Relaxed structures: SrCaPtAu

The outermost plane of Au on both faces of a (110) film of SrCaPtAu was replaced by Cu, Pd or Ag. The film has 12 atoms in its cell. They relaxed, at the in-plane lattice that an earlier step gave it.

A (110) film of SrCaPtAu, about 8 Å thick, relaxed in PBEsol (VASP):
12
Lattice="7.1995 0 0 0 5.0908 0 0 0 18.0995" pbc="T T F"
Sr 3.644 2.545 6.295
Au 1.741 0 6.56
Ca 7.165 2.545 6.643
Pt 5.449 0 6.758
Sr 0.037 0 9.05
Ca 3.596 0 9.05
Pt 1.948 2.545 9.05
Au 5.218 2.545 9.05
Pt 5.449 0 11.342
Au 1.741 0 11.539
Ca 7.165 2.545 11.456
Sr 3.644 2.545 11.805

A (110) film of SrCaPtAu, about 8 Å thick, with Cu for the outermost Au, relaxed in PBEsol (VASP):
12
Lattice="7.1995 0 0 0 5.0908 0 0 0 18.5102" pbc="T T F"
Sr 3.636 2.545 6.529
Cu 1.709 0 6.847
Ca 7.155 2.545 6.855
Pt 5.475 0 6.965
Sr 0.054 0 9.255
Ca 3.621 0 9.255
Pt 1.935 2.545 9.255
Au 5.239 2.545 9.255
Pt 5.475 0 11.545
Cu 1.709 0 11.663
Ca 7.155 2.545 11.655
Sr 3.636 2.545 11.981

A (110) film of SrCaPtAu, about 8 Å thick, with Pd for the outermost Au, relaxed in PBEsol (VASP):
12
Lattice="7.1995 0 0 0 5.0908 0 0 0 18.5102" pbc="T T F"
Sr 3.6 2.545 6.511
Ca 0.006 2.545 6.851
Pd 1.793 0 6.959
Pt 5.414 0 6.958
Sr 0.03 0 9.255
Ca 3.583 0 9.255
Pt 1.929 2.545 9.255
Au 5.232 2.545 9.255
Pd 1.793 0 11.551
Pt 5.414 0 11.552
Ca 0.006 2.545 11.659
Sr 3.6 2.545 11.999

A (110) film of SrCaPtAu, about 8 Å thick, with Ag for the outermost Au, relaxed in PBEsol (VASP):
12
Lattice="7.1995 0 0 0 5.0908 0 0 0 18.5102" pbc="T T F"
Sr 3.666 2.545 6.499
Ag 1.668 0 6.645
Ca 7.128 2.545 6.858
Pt 5.495 0 6.958
Sr 0.068 0 9.255
Ca 3.632 0 9.255
Pt 1.963 2.545 9.255
Au 5.22 2.545 9.255
Pt 5.495 0 11.553
Ca 7.128 2.545 11.652
Ag 1.668 0 11.865
Sr 3.666 2.545 12.011
